Computed properties of InYZn (P-62m)

InYZn was modelled from MgYZn (P-62m) by replacing Mg by In.

Method
The geometry is from r2SCAN (VASP, 450 eV cutoff) under symmetry constraints. Values from PBEsol (VASP) and the machine-learned potential PET-OMAD-S follow a separate relaxation.

Computing times, on virtual CPUs of a shared Intel Xeon server
Method | k-points | One run
r2SCAN (VASP) | 5×5×8 | not given
r2SCAN (GPAW) | 5×5×8 | 20 min on 8 CPUs
PBEsol (VASP) | 5×5×8 | not given
OFR2 (VASP) | 5×5×8 | not given
PET-OMAD-S | n/a | under 1 s on 1 CPU
One run is the wall time to compute the 9-atom cell from scratch, at fixed geometry with those k-points, plus any analysis of its bands, orbitals and charges, which differs between methods.

The density of states is a broadened average over interpolated bands, and can be 20% or more from the value at the Fermi level itself.

Structure
Hexagonal, P-62m (No. 189), with a = 7.247 Å, c = 4.390 Å
In 3g (0, 0.2541, 1/2)
Zn 1a (0, 0, 0), 2d (1/3, 2/3, 1/2)
Y 3f (0, 0.5834, 0)

Properties
Formation energy (eV/atom): r2SCAN gives −0.546, PBEsol gives −0.484, PET-OMAD-S gives −0.498
Volume per atom (Å³): r2SCAN gives 22.19, PBEsol gives 21.51, PET-OMAD-S gives 21.51
Bulk modulus (GPa): PET-OMAD-S gives 68
Density of states within 0.4 eV of E_F (states/eV per atom): r2SCAN gives 0.39, PBEsol gives 0.47

It has no band gap in r2SCAN.

Stability
At 0 K, PET-OMAD-S finds no imaginary vibration in a supercell of 18 atoms.